Relaxed structures: Ba2Ag2PBi

The amount of Cs in Ba2Ag2PBi was varied, by putting it in place of one Ba atom in cells of 54, 24 and 12 atoms. In each cell the atoms and the lattice relaxed.

Cs substituting for Ba in Ba2Ag2PBi (P-6m2), 5.56% Cs, relaxed in PBEsol:
{"group": "R3m", "cell": {"a": 14.086, "c": 27.273}, "sites": [["Ag", "9b", 0.1107, 0.2215, 0.6658], ["Ag", "9b", 0.1109, 0.2217, 0.9973], ["Ag", "9b", 0.111, 0.222, 0.3334], ["Ag", "9b", 0.2214, 0.4428, 0.4995], ["Ag", "9b", 0.2215, 0.1107, 0.5003], ["Ag", "9b", 0.222, 0.444, 0.8353], ["Ba", "3a", 0, 0, 0.2435], ["Ba", "3a", 0, 0, 0.423], ["Ba", "3a", 0, 0, 0.5777], ["Ba", "3a", 0, 0, 0.7564], ["Ba", "3a", 0, 0, 0.909], ["Ba", "18c", 0.0011, 0.3335, 0.2438], ["Ba", "18c", 0.0029, 0.3357, 0.7562], ["Bi", "9b", 0.2214, 0.4428, 0.6618], ["Bi", "9b", 0.222, 0.4441, 0.0012], ["Bi", "9b", 0.2221, 0.4442, 0.3354], ["Cs", "3a", 0, 0, 0.0892], ["P", "9b", 0.1059, 0.5529, 0.8388], ["P", "9b", 0.1107, 0.2213, 0.4994], ["P", "9b", 0.1109, 0.5555, 0.4989]]}

Cs substituting for Ba in Ba2Ag2PBi (P-6m2), 12.5% Cs, relaxed in PBEsol:
{"group": "P3m1", "cell": {"a": 9.36, "c": 9.261}, "sites": [["Ag", "1b", "1/3", "2/3", 0.0107], ["Ag", "1c", "2/3", "1/3", 0.496], ["Ag", "3d", 0.1672, 0.3345, 0.4959], ["Ag", "3d", 0.3336, 0.1668, 0.0078], ["Ba", "1a", 0, 0, 0.2765], ["Ba", "3d", 0.0018, 0.5009, 0.7281], ["Ba", "3d", 0.5009, 0.0017, 0.271], ["Bi", "1c", "2/3", "1/3", 0.9882], ["Bi", "3d", 0.1675, 0.335, 0.0084], ["Cs", "1a", 0, 0, 0.7306], ["P", "1b", "1/3", "2/3", 0.5076], ["P", "3d", 0.3411, 0.1706, 0.4856]]}

Cs substituting for Ba in Ba2Ag2PBi (P-6m2), 25% Cs, relaxed in PBEsol:
12
Lattice="4.6462 0 0 -2.3231 4.0237 0 0 0 19.4488" pbc="T T T"
Cs 0 0 2.728
Ag 0 2.682 5.238
P 2.323 1.341 5.419
Ba 0 0 7.276
Ag 2.323 1.341 9.713
Bi 0 2.682 9.947
Ba 0 0 12.315
P 2.323 1.341 14.448
Ag 0 2.682 14.422
Ba 0 0 16.561
Ag 2.323 1.341 18.899
Bi 0 2.682 19.176
